Relaxed structures: MnO

Biaxial strain was applied to MnO in the (0001) plane. Positive strain is tensile. The atoms and the rest of the lattice relaxed, so that the only stress is the imposed one.

MnO (R-3m), -1.2% biaxial strain in the (0001) plane, spin-polarized, relaxed in PBEsol (Quantum ESPRESSO) (doubtful):
{"group": "R-3m", "cell": {"a": 3.109, "c": 7.386}, "sites": [["Mn", "3a", 0, 0, 0], ["O", "3b", 0, 0, 0.5]]}

MnO (R-3m), -2.4% biaxial strain in the (0001) plane, spin-polarized, relaxed in PBEsol (Quantum ESPRESSO) (doubtful):
{"group": "R-3m", "cell": {"a": 3.071, "c": 7.491}, "sites": [["Mn", "3a", 0, 0, 0], ["O", "3b", 0, 0, 0.5]]}

MnO (R-3m), -3.6% biaxial strain in the (0001) plane, spin-polarized, relaxed in PBEsol (Quantum ESPRESSO) (doubtful):
{"group": "R-3m", "cell": {"a": 3.033, "c": 7.601}, "sites": [["Mn", "3a", 0, 0, 0], ["O", "3b", 0, 0, 0.5]]}

MnO (R-3m), -3.6% biaxial strain in the (0001) plane, spin-polarized, relaxed in LDA+U (VASP):
{"group": "R-3m", "cell": {"a": 3.002, "c": 7.705}, "sites": [["Mn", "3a", 0, 0, 0], ["O", "3b", 0, 0, 0.5]]}

MnO (R-3m), -3.6% biaxial strain in the (0001) plane, spin-polarized, relaxed in r2SCAN (VASP):
{"group": "R-3m", "cell": {"a": 3.038, "c": 7.767}, "sites": [["Mn", "3a", 0, 0, 0], ["O", "3b", 0, 0, 0.5]]}

MnO (R-3m), -3.6% biaxial strain in the (0001) plane, other dimensions held, spin-polarized, relaxed in PBEsol (Quantum ESPRESSO) (doubtful):
{"group": "R-3m", "cell": {"a": 3.033, "c": 7.285}, "sites": [["Mn", "3a", 0, 0, 0], ["O", "3b", 0, 0, 0.5]]}

MnO (R-3m), -3.6% biaxial strain in the (0001) plane, other dimensions held, spin-polarized, relaxed in r2SCAN (VASP):
{"group": "R-3m", "cell": {"a": 3.038, "c": 7.505}, "sites": [["Mn", "3a", 0, 0, 0], ["O", "3b", 0, 0, 0.5]]}
